Monoclinic Ta4W3Ru from first principles

This crystal was built from Ta4W3Ru (Pmmm) by rearranging the Ru and W atoms into a pattern of space group C2/m.

How was it computed?
r2SCAN: meta-GGA DFT (VASP), gave the structure
MACE-MPA-0: machine-learned potential, relaxed for itself

Computing times, on virtual CPUs of a shared Intel Xeon server
Method | k-points | One run
r2SCAN (VASP) | 6×6×6 | not given
r2SCAN (GPAW) | 6×6×6 | 23 min on 8 CPUs
MS-B86bl (VASP) | 6×6×6 | not given
MACE-MPA-0 | n/a | under 1 s on 1 CPU
One run is the wall time to compute the 16-atom cell from scratch, at fixed geometry with those k-points, plus any analysis of its bands, orbitals and charges, which differs between methods.

The density of states is a broadened average over interpolated bands, and can be 20% or more from the value at the Fermi level itself. The k-mesh alone can make changes of about 3% in the density of states, so its trend here is hardly resolved.

Where are the atoms?
data_Ta4W3Ru
_symmetry_space_group_name_H-M 'C2/m'
_symmetry_Int_Tables_number 12
_cell_length_a 9.085
_cell_length_b 6.426
_cell_length_c 10.162
_cell_angle_alpha 90
_cell_angle_beta 116.54
_cell_angle_gamma 90
loop_
_atom_site_label
_atom_site_fract_x
_atom_site_fract_y
_atom_site_fract_z
Ru1 0.3137 0 0.3773
W1 0.1858 0 0.6235
Ta1 0.188 0.2502 0.1261
Ta2 0.063 0.2501 0.3763
W2 0.4394 0 0.1274
W3 0.063 0 0.8747

What does the calculation predict?
Method | Formation energy (eV/atom) | Volume per atom (Å³) | Bulk modulus (GPa) | Density of states within 0.4 eV of E_F (states/eV per atom)
r2SCAN | −0.226 | 16.58 | n/a | 0.46
MACE-MPA-0 | −0.203 | 16.81 | 293 | n/a

It has no band gap in r2SCAN, and the states at the Fermi level are mainly W d and Ta d.

What is known of its stability?
At 0 K, MACE-MPA-0 finds no imaginary vibration in a supercell of 64 atoms.